Relaxed structures: Pb2CoTeO6

One point defect at a time was put into Pb2CoTeO6: O vacancy (site 1 of 2); O vacancy (site 2 of 2); Pb vacancy. The perfect cell has 30 atoms. Its lattice was held, and the atoms relaxed.

Pb2CoTeO6 (C2/m), spin-polarized, relaxed in HSE06:
{"group": "C2/m", "cell": {"a": 9.731, "b": 5.664, "c": 5.771, "beta": 125.83}, "sites": [["Co", "2a", 0, 0, 0], ["O", "4i", 0.2394, 0.5, 0.7962], ["O", "8j", 0.0334, 0.2596, 0.3015], ["Pb", "4i", 0.247, 0, 0.7385], ["Te", "2d", 0, 0.5, 0.5]]}

A neutral O vacancy (site 1 of 2) in Pb2CoTeO6 (C2/m), 30-atom cell, spin-polarized, relaxed in HSE06:
29
Lattice="-3.3493 0 4.6993 6.3817 0 4.6388 -4.8655 8.4962 0.0303" pbc="T T T"
Pb -3.297 5.526 1.286
O -0.607 4.124 1.425
O -0.628 1.396 1.456
Te -1.645 2.782 2.379
O 2.092 1.375 3.316
O -2.626 4.2 3.265
O -2.773 7.121 3.346
O -2.679 1.466 3.356
Pb -0.084 5.701 3.396
Pb 0.017 0 3.467
O 4.399 0 3.624
O -0.345 2.82 3.756
O -5.211 5.676 3.786
Co 1.519 2.826 4.67
Co -3.346 5.67 4.7
O 3.421 2.828 5.64
O -1.445 5.668 5.671
Pb 3.005 0 5.77
Pb -1.78 2.97 5.955
O 0.95 1.447 6.098
O 0.91 4.372 6.095
O -3.916 7.049 6.128
O 0.888 7.1 6.125
Te -0.248 0 6.899
Te -0.129 5.714 7.048
O -1.11 4.297 7.934
O -1.163 7.03 8.025
Pb 1.433 2.795 8.065
Co 2.875 0 9.21

A neutral O vacancy (site 1 of 2) in Pb2CoTeO6 (C2/m), 30-atom cell, spin-polarized, relaxed in PBEsol:
29
Lattice="-3.368 0 4.725 6.2637 0 4.5547 -4.8159 8.5042 0.0852" pbc="T T T"
Pb -3.283 5.574 1.303
O -0.561 1.361 1.432
O -0.61 4.16 1.382
Te -1.659 2.792 2.385
O 1.993 1.41 3.295
O -2.696 4.226 3.288
O -2.722 1.425 3.42
Pb -0.105 5.692 3.422
O -2.823 7.094 3.38
Pb -0.026 0 3.472
O 4.334 0 3.615
O -0.334 2.888 3.82
O -5.15 5.616 3.905
Co 6.161 0 4.489
Co 1.455 2.819 4.642
Co -3.361 5.685 4.727
O 3.269 2.774 5.496
O -1.547 5.731 5.581
Pb 2.933 0 5.749
Pb -1.835 2.93 5.942
O 0.862 1.463 6.021
O 0.837 4.344 6.022
O -3.954 7.041 6.106
O 0.887 7.143 6.071
Te -0.319 0 6.89
Te -0.212 5.713 7.025
O -1.248 4.278 7.928
Pb 1.343 2.812 8.062
O -1.274 7.079 8.06

A neutral O vacancy (site 1 of 2) in Pb2CoTeO6 (C2/m), 30-atom cell, spin-polarized, relaxed in r2SCAN:
29
Lattice="-3.3531 0 4.7066 6.3598 0 4.6252 -4.8564 8.5064 0.0407" pbc="T T T"
Pb -3.293 5.549 1.286
O -0.614 1.393 1.448
O -0.612 4.14 1.411
Te -1.648 2.788 2.382
O 2.074 1.388 3.322
O -2.647 4.209 3.276
O -2.685 1.455 3.374
Pb -0.088 5.708 3.414
O -2.782 7.119 3.363
Pb 0.007 0 3.475
O 4.395 0 3.621
O -0.34 2.839 3.77
O -5.197 5.667 3.811
Co 1.509 2.832 4.669
Co -3.348 5.675 4.709
O 3.389 2.81 5.616
O -1.468 5.696 5.656
Pb 2.998 0 5.759
Pb -1.79 2.957 5.952
O 0.928 1.455 6.078
O 0.891 4.367 6.077
O -3.928 7.051 6.119
O 0.89 7.114 6.114
Te -0.265 0 6.894
Te -0.145 5.718 7.048
O -1.144 4.297 7.941
O -1.182 7.051 8.04
Pb 1.416 2.798 8.08
Co 2.871 0 9.216

A neutral O vacancy (site 1 of 2) in Pb2CoTeO6 (C2/m), 30-atom cell, spin-polarized, relaxed in r2SCAN+rVV10:
29
Lattice="-3.3413 0 4.6798 6.3471 0 4.6058 -4.8442 8.4689 0.037" pbc="T T T"
Pb -3.281 5.533 1.269
O -0.608 1.384 1.437
O -0.612 4.123 1.39
Te -1.641 2.778 2.367
O 2.075 1.38 3.317
O -2.635 4.197 3.26
O -2.669 1.449 3.367
Pb -0.088 5.691 3.402
O -2.769 7.089 3.354
Pb 0.001 0 3.473
O 4.392 0 3.601
O -0.33 2.834 3.749
O -5.174 5.635 3.787
Co 1.509 2.831 4.645
Co -3.335 5.638 4.682
O 3.378 2.791 5.588
O -1.466 5.678 5.625
Pb 2.992 0 5.721
Pb -1.778 2.936 5.911
O 0.918 1.451 6.038
O 0.891 4.346 6.033
O -3.926 7.018 6.075
O 0.894 7.085 6.08
Te -0.27 0 6.853
Te -0.139 5.691 7.01
O -1.132 4.272 7.903
Pb 1.415 2.778 8.045
O -1.166 7.02 8.01
Co 2.879 0 9.183

A neutral O vacancy (site 2 of 2) in Pb2CoTeO6 (C2/m), 30-atom cell, spin-polarized, relaxed in HSE06:
29
Lattice="-3.3493 0 4.6993 6.3817 0 4.6388 -4.8655 8.4962 0.0303" pbc="T T T"
Pb -3.279 5.432 1.124
O 1.525 0.093 1.239
O -0.752 1.603 1.29
O -0.818 4.368 1.379
Te -1.666 2.889 2.317
Te -1.649 8.388 2.341
O -2.638 4.249 3.236
O 2.347 1.346 3.289
Pb -4.802 8.397 3.288
O -2.591 1.581 3.354
O -0.256 2.989 3.623
Pb 0.076 5.422 3.557
O -5.139 5.745 3.671
O -2.73 7.256 3.703
O 4.619 0.177 3.761
Co 1.534 2.673 4.647
Co -3.253 5.491 4.626
O 3.309 2.976 5.632
Pb -1.589 8.336 5.687
O -1.657 5.808 5.823
Pb -1.631 2.564 5.86
O 0.747 4.476 5.883
O 0.64 1.477 6.002
O 0.574 7.182 6.113
Te -0.188 5.676 7.054
O -1.086 4.276 8.015
Pb 1.45 2.607 8.143
O -1.167 6.891 8.167
Co -1.75 8.465 9.243

A neutral O vacancy (site 2 of 2) in Pb2CoTeO6 (C2/m), 30-atom cell, spin-polarized, relaxed in PBEsol:
29
Lattice="-3.368 0 4.725 6.2637 0 4.5547 -4.8159 8.5042 0.0852" pbc="T T T"
Pb -3.277 5.502 1.178
O -0.628 1.557 1.286
O -0.754 4.436 1.396
Te -1.65 2.857 2.309
Te -1.655 8.364 2.355
O 2.186 1.33 3.174
O -2.646 1.497 3.31
O -2.698 4.267 3.255
Pb -4.872 8.435 3.498
Pb -0.013 5.441 3.595
O -0.256 2.977 3.723
O -2.801 7.196 3.672
O 4.529 0.194 3.781
O -5.138 5.801 3.865
Co 1.487 2.657 4.619
Co -3.293 5.441 4.643
O 3.224 2.962 5.45
O -1.703 0.062 5.646
O -1.72 5.859 5.727
Pb -1.685 8.359 5.748
Pb -1.679 2.61 5.858
O 0.722 4.451 5.895
O 0.664 1.488 5.986
O 0.546 7.243 6.13
Te -0.274 5.682 7.057
O -1.223 4.246 7.992
Pb 1.364 2.641 8.068
O -1.342 6.93 8.181
Co -1.873 8.465 9.301

A neutral O vacancy (site 2 of 2) in Pb2CoTeO6 (C2/m), 30-atom cell, spin-polarized, relaxed in r2SCAN:
29
Lattice="-3.3531 0 4.7066 6.3598 0 4.6252 -4.8564 8.5064 0.0407" pbc="T T T"
Pb -3.291 5.477 1.143
O -0.678 1.573 1.312
O -0.76 4.364 1.386
Te -1.65 2.877 2.305
Te -1.656 8.387 2.345
O 2.257 1.34 3.221
O -2.639 4.263 3.222
O -2.603 1.557 3.321
Pb -4.889 8.42 3.443
Pb 0.035 5.432 3.57
O -0.261 2.981 3.659
O -5.157 5.755 3.741
O -2.787 7.249 3.693
O 4.574 0.203 3.805
Co 1.541 2.678 4.627
Co -3.262 5.486 4.627
O 3.324 2.962 5.569
O -1.68 0.088 5.722
Pb -1.643 8.37 5.737
Pb -1.662 2.57 5.841
O -1.655 5.834 5.782
O 0.757 4.482 5.896
O 0.711 1.476 6.014
O 0.589 7.217 6.156
Te -0.211 5.686 7.063
O -1.131 4.275 8.013
Pb 1.452 2.627 8.098
O -1.217 6.915 8.178
Co -1.826 8.442 9.332

A neutral O vacancy (site 2 of 2) in Pb2CoTeO6 (C2/m), 30-atom cell, spin-polarized, relaxed in r2SCAN+rVV10:
29
Lattice="-3.3413 0 4.6798 6.3471 0 4.6058 -4.8442 8.4689 0.037" pbc="T T T"
Pb -3.283 5.481 1.146
O 1.557 0.066 1.164
O -0.711 1.565 1.292
O -0.776 4.354 1.383
Te -1.658 2.867 2.304
O -2.647 4.242 3.22
O 2.301 1.329 3.255
O -2.605 1.545 3.325
Pb -4.794 8.406 3.323
O -0.262 2.963 3.643
Pb 0.03 5.434 3.56
O -5.127 5.718 3.708
O -2.733 7.195 3.661
O 4.594 0.18 3.754
Co 1.534 2.691 4.618
Co -3.26 5.467 4.618
O 3.307 2.946 5.552
O -1.646 5.789 5.749
Pb -1.616 8.341 5.676
Pb -1.642 2.581 5.83
O 0.764 4.443 5.851
O 0.661 1.478 5.958
O 0.588 7.166 6.087
Te -0.199 5.652 7.023
Te -4.967 8.342 6.991
O -1.114 4.236 7.963
Pb 1.429 2.632 8.088
O -1.209 6.872 8.133
Co -1.77 8.435 9.22
